Computed properties of Au2NiAg (F-43m)

This crystal was derived from Cu2NiSn (F-43m; itself made from Cu3Sn by substitution) by replacing Sn by Ag, then replacing Cu by Au.

Method
Our DFT code relaxed the cell in PBE, with our DFT code's soft PAW datasets, plane waves to 420 eV, Gaussian smearing of 0.1 eV. A copy was also relaxed with the machine-learned potential PET-OMat-S and r2SCAN (our DFT code).

Computing times, on virtual CPUs of a shared Intel Xeon (Granite Rapids) server
Method | k-points | One run
PBE (our DFT code) | 10×10×10 | 28 s on 1 CPU
LDA (VASP) | 10×10×10 | not given
r2SCAN (our DFT code) | 10×10×10 | 26 s on 1 CPU
PET-OMat-S | n/a | under 1 s on 1 CPU
One run is the wall time to compute the 4-atom cell from scratch, at fixed geometry with those k-points, plus any analysis of its bands, orbitals and charges, which differs between methods.

A machine-learned potential finds that this structure, once disturbed, distorts and gains at least 43 meV per atom. The density of states is a broadened average over interpolated bands, and can be 20% or more from the value at the Fermi level itself. The orbitals' densities at the program's own Fermi level add up to more than the PBE density of states. Two such values in three are over 10% too low, and some by half. The properties listed below are for a state with no moment on Ni. The Fermi velocity is from interpolated bands, which at times puts it 10 to 20% too low.

Properties
Property | Method and value
Formation energy (eV/atom) | PBE gives 0.127, PET-OMat-S gives 0.108, r2SCAN gives 0.153
Volume per atom (Å³) | PBE gives 16.27, PET-OMat-S gives 16.21, r2SCAN gives 15.82
Density of states at E_F (states/eV per atom) | PBE gives 0.53, r2SCAN gives 0.48
Highest phonon at Γ (cm⁻¹) | PBE gives 160, PET-OMat-S gives 161, r2SCAN gives 165
Mean Fermi velocity (10⁵ m/s) | PBE gives 5.4, r2SCAN gives 5.9

It has no band gap in PBE, and the states at the Fermi level are mainly Ni d.

Stability
At 0 K, PBE finds it unstable against strain, though PBE in the program VASP finds no imaginary vibration at the zone centre. In PBE it is unstable against its elements.

Structure
The crystal is cubic (F-43m). Its primitive cell in POSCAR format:
Au2NiAg
1.0
0 3.1927 3.1927
3.1927 0 3.1927
3.1927 3.1927 0
Ni Au Ag
1 2 1
Direct
0.25 0.25 0.25
0.5 0.5 0.5
0.75 0.75 0.75
0 0 0